Relaxed structures: CuNi3

Hydrostatic pressure was applied to CuNi3. The atoms and the lattice relaxed at each pressure.

CuNi3 (Pm-3m), at 2 GPa, spin-polarized, relaxed in PBEsol (VASP):
{"group": "Pm-3m", "cell": {"a": 3.475}, "sites": [["Cu", "1b", 0.5, 0.5, 0.5], ["Ni", "3d", 0, 0, 0.5]]}

CuNi3 (Pm-3m), at 4 GPa, spin-polarized, relaxed in PBEsol (VASP):
{"group": "Pm-3m", "cell": {"a": 3.465}, "sites": [["Cu", "1b", 0.5, 0.5, 0.5], ["Ni", "3d", 0, 0, 0.5]]}

CuNi3 (Pm-3m), at 6 GPa, spin-polarized, relaxed in PBEsol (VASP):
{"group": "Pm-3m", "cell": {"a": 3.455}, "sites": [["Cu", "1b", 0.5, 0.5, 0.5], ["Ni", "3d", 0, 0, 0.5]]}

CuNi3 (Pm-3m), at 8 GPa, spin-polarized, relaxed in PBEsol (VASP):
{"group": "Pm-3m", "cell": {"a": 3.446}, "sites": [["Cu", "1b", 0.5, 0.5, 0.5], ["Ni", "3d", 0, 0, 0.5]]}
